Relaxed structures: Sr3ScTa2O9

One point defect at a time was put into Sr3ScTa2O9: Sc-on-Sr antisite (site 1 of 2); Sr vacancy (site 2 of 2); Sc-on-Sr antisite (site 2 of 2). The perfect cell has 30 atoms. Its lattice was held, and the atoms relaxed.

Sr3ScTa2O9 (P-3m1), relaxed in r2SCAN:
{"group": "P-3m1", "cell": {"a": 5.717, "c": 7.003}, "sites": [["O", "3e", 0, 0.5, 0], ["O", "6i", 0.1701, 0.3403, 0.6726], ["Sc", "1b", 0, 0, 0.5], ["Sr", "1a", 0, 0, 0], ["Sr", "2d", "1/3", "2/3", 0.3399], ["Ta", "2d", "1/3", "2/3", 0.8313]]}

Sr3ScTa2O9 (P-3m1), relaxed in PBEsol:
{"group": "P-3m1", "cell": {"a": 5.696, "c": 6.977}, "sites": [["O", "3e", 0, 0.5, 0], ["O", "6i", 0.1698, 0.3395, 0.3279], ["Sc", "1b", 0, 0, 0.5], ["Sr", "1a", 0, 0, 0], ["Sr", "2d", "1/3", "2/3", 0.6593], ["Ta", "2d", "1/3", "2/3", 0.1687]]}

A neutral Sc-on-Sr antisite (site 1 of 2) in Sr3ScTa2O9 (P-3m1), 30-atom cell, relaxed in r2SCAN:
{"group": "P-3m1", "cell": {"a": 5.717, "c": 14.005}, "sites": [["O", "3e", 0, 0.5, 0], ["O", "3f", 0, 0.5, 0.5], ["O", "6i", 0.1678, 0.3356, 0.8403], ["O", "6i", 0.1701, 0.3402, 0.3351], ["Sc", "1a", 0, 0, 0], ["Sc", "2c", 0, 0, 0.2473], ["Sr", "1b", 0, 0, 0.5], ["Sr", "2d", "1/3", "2/3", 0.1665], ["Sr", "2d", "1/3", "2/3", 0.67], ["Ta", "2d", "1/3", "2/3", 0.4148], ["Ta", "2d", "1/3", "2/3", 0.9182]]}

A neutral Sc-on-Sr antisite (site 1 of 2) in Sr3ScTa2O9 (P-3m1), 30-atom cell, relaxed in PBEsol:
{"group": "P-3m1", "cell": {"a": 5.696, "c": 13.954}, "sites": [["O", "3e", 0, 0.5, 0], ["O", "3f", 0, 0.5, 0.5], ["O", "6i", 0.1673, 0.3346, 0.8402], ["O", "6i", 0.1697, 0.3394, 0.3349], ["Sc", "1a", 0, 0, 0], ["Sc", "2c", 0, 0, 0.2474], ["Sr", "1b", 0, 0, 0.5], ["Sr", "2d", "1/3", "2/3", 0.1665], ["Sr", "2d", "1/3", "2/3", 0.6701], ["Ta", "2d", "1/3", "2/3", 0.4147], ["Ta", "2d", "1/3", "2/3", 0.9182]]}

A neutral Sr vacancy (site 2 of 2) in Sr3ScTa2O9 (P-3m1), 30-atom cell, relaxed in r2SCAN:
29
Lattice="5.7171 0 0 -2.8585 4.9511 0 0 0 14.0051" pbc="T T T"
Sr 0 0 0.127
Ta 2.859 1.65 1.266
O 1.462 0.844 2.259
O 4.255 0.844 2.259
O 2.859 3.263 2.259
Sc 0 0 3.433
Sr 2.859 1.65 4.559
O 0 1.632 4.81
O -1.445 4.135 4.81
O 1.445 4.135 4.81
Ta 0 3.301 5.726
Sr 0 0 6.976
O -1.425 2.478 7.021
O 1.425 2.478 7.021
O 0 4.946 7.021
Ta 2.859 1.65 8.193
O 1.462 0.844 9.28
O 4.255 0.844 9.28
O 2.859 3.263 9.28
Sr 0 3.301 9.416
Sc 0 0 10.545
O 0 1.713 11.677
Sr 2.859 1.65 11.736
O -1.375 4.094 11.677
O 1.375 4.094 11.677
Ta 0 3.301 12.891
O 2.859 0.053 13.896
O 1.475 2.449 13.896
O 4.242 2.449 13.896

A neutral Sr vacancy (site 2 of 2) in Sr3ScTa2O9 (P-3m1), 30-atom cell, relaxed in PBEsol:
29
Lattice="5.6961 0 0 -2.848 4.9329 0 0 0 13.9538" pbc="T T T"
Sr 0 0 0.143
Ta 2.848 1.644 1.258
O 1.451 0.838 2.252
O 4.245 0.838 2.252
O 2.848 3.258 2.252
Sc 0 0 3.426
Sr 2.848 1.644 4.539
O 0 1.619 4.792
O -1.446 4.123 4.792
O 1.446 4.123 4.792
Ta 0 3.289 5.711
Sr 0 0 6.945
O -1.418 2.47 6.995
O 1.418 2.47 6.995
O 0 4.926 6.995
Ta 2.848 1.644 8.165
O 1.452 0.838 9.249
O 4.244 0.838 9.249
O 2.848 3.257 9.249
Sr 0 3.289 9.39
Sc 0 0 10.503
O 0 1.707 11.626
O -1.37 4.08 11.626
O 1.37 4.08 11.626
Sr 2.848 1.644 11.698
Ta 0 3.289 12.837
O 2.848 0.057 13.842
O 1.473 2.438 13.842
O 4.223 2.438 13.842

A neutral Sc-on-Sr antisite (site 2 of 2) in Sr3ScTa2O9 (P-3m1), 30-atom cell, relaxed in r2SCAN:
30
Lattice="5.7171 0 0 -2.8585 4.9511 0 0 0 14.0051" pbc="T T T"
Sr 0 0 0.036
Ta 2.859 1.65 1.171
O 1.47 0.849 2.26
O 4.247 0.849 2.26
O 2.859 3.254 2.26
Sc 0 3.301 3.234
Sc 0 0 3.416
O 0 1.669 4.639
O -1.413 4.117 4.639
O 1.413 4.117 4.639
Sr 2.859 1.65 4.676
Ta 0 3.301 5.831
Sr 0 0 7.032
O 2.859 0.028 6.958
O 1.454 2.461 6.958
O 4.263 2.461 6.958
Ta 2.859 1.65 8.163
O 1.45 0.837 9.256
O 4.267 0.837 9.256
O 2.859 3.277 9.256
Sr 0 3.301 9.414
Sc 0 0 10.498
O 0 1.701 11.672
Sr 2.859 1.65 11.676
O -1.385 4.101 11.672
O 1.385 4.101 11.672
Ta 0 3.301 12.836
O 2.859 0.038 13.915
O 1.462 2.456 13.915
O 4.255 2.456 13.915

A neutral Sc-on-Sr antisite (site 2 of 2) in Sr3ScTa2O9 (P-3m1), 30-atom cell, relaxed in PBEsol:
30
Lattice="5.6961 0 0 -2.848 4.9329 0 0 0 13.9538" pbc="T T T"
Sr 0 0 0.041
Ta 2.848 1.644 1.163
O 1.459 0.842 2.25
O 4.237 0.842 2.25
O 2.848 3.248 2.25
Sc 0 3.289 3.204
Sc 0 0 3.403
O 0 1.676 4.607
O -1.397 4.095 4.607
O 1.397 4.095 4.607
Sr 2.848 1.644 4.654
Ta 0 3.289 5.822
O 2.848 0.023 6.936
O 1.444 2.455 6.936
O 4.252 2.455 6.936
Sr 0 0 7.052
Ta 2.848 1.644 8.133
O 1.438 0.83 9.224
O 4.258 0.83 9.224
O 2.848 3.272 9.224
Sr 0 3.289 9.403
Sc 0 0 10.46
Sr 2.848 1.644 11.635
O 0 1.693 11.622
O -1.382 4.087 11.622
O 1.382 4.087 11.622
Ta 0 3.289 12.785
O 2.848 0.039 13.861
O 1.457 2.447 13.861
O 4.239 2.447 13.861
